Relaxed structures: Hf2S2TeSe

In Hf2S2TeSe, a fraction x of the Hf atoms was replaced by Mo. Every composition used one cell of 12 atoms with 4 of these sites, and the atoms and the lattice relaxed.

Hf3MoS4Te2Se2 (Cm), relaxed in PBEsol (VASP):
{"group": "Cm", "cell": {"a": 12.307, "b": 7.416, "c": 7.283, "beta": 122.73}, "sites": [["Hf", "2a", 0.3752, 0.5, 0.6511], ["Hf", "4b", 0.1143, 0.2441, 0.1108], ["Mo", "2a", 0.3813, 0.5, 0.1186], ["S", "2a", 0.1155, 0, 0.3526], ["S", "2a", 0.1193, 0, 0.8746], ["S", "4b", 0.3736, 0.2568, 0.8828], ["Se", "2a", 0.1214, 0.5, 0.3752], ["Se", "2a", 0.1308, 0.5, 0.8736], ["Te", "4b", 0.3903, 0.2304, 0.3835]]}

HfMoS2TeSe (Imm2), relaxed in PBEsol (VASP):
{"group": "Imm2", "cell": {"a": 7.095, "b": 7.344, "c": 10.166}, "sites": [["Hf", "4d", 0, 0.2559, 0.1098], ["Mo", "4c", 0.1923, 0.5, 0.8837], ["S", "4c", 0.246, 0.5, 0.1183], ["S", "4d", 0, 0.2402, 0.8668], ["Se", "4c", 0.2369, 0.5, 0.63], ["Te", "4d", 0, 0.2502, 0.3914]]}

HfMo3S4Te2Se2 (Cm), relaxed in PBEsol (VASP):
{"group": "Cm", "cell": {"a": 12.017, "b": 7.193, "c": 6.962, "beta": 122.02}, "sites": [["Hf", "2a", 0.3977, 0.5, 0.6369], ["Mo", "2a", 0.4059, 0.5, 0.1261], ["Mo", "4b", 0.1052, 0.1902, 0.1204], ["S", "2a", 0.1307, 0, 0.4119], ["S", "2a", 0.1387, 0, 0.8778], ["S", "4b", 0.377, 0.2566, 0.876], ["Se", "4b", 0.3615, 0.2424, 0.3455], ["Te", "2a", 0.1079, 0.5, 0.3699], ["Te", "2a", 0.1316, 0.5, 0.8935]]}

Mo2S2TeSe (Imm2), relaxed in PBEsol (VASP):
{"group": "Imm2", "cell": {"a": 6.77, "b": 7.262, "c": 9.932}, "sites": [["Mo", "4c", 0.2137, 0, 0.9044], ["Mo", "4d", 0, 0.1908, 0.1026], ["S", "4c", 0.2256, 0.5, 0.637], ["S", "4d", 0, 0.2501, 0.8705], ["Se", "4d", 0, 0.2645, 0.3637], ["Te", "4c", 0.2486, 0, 0.6218]]}
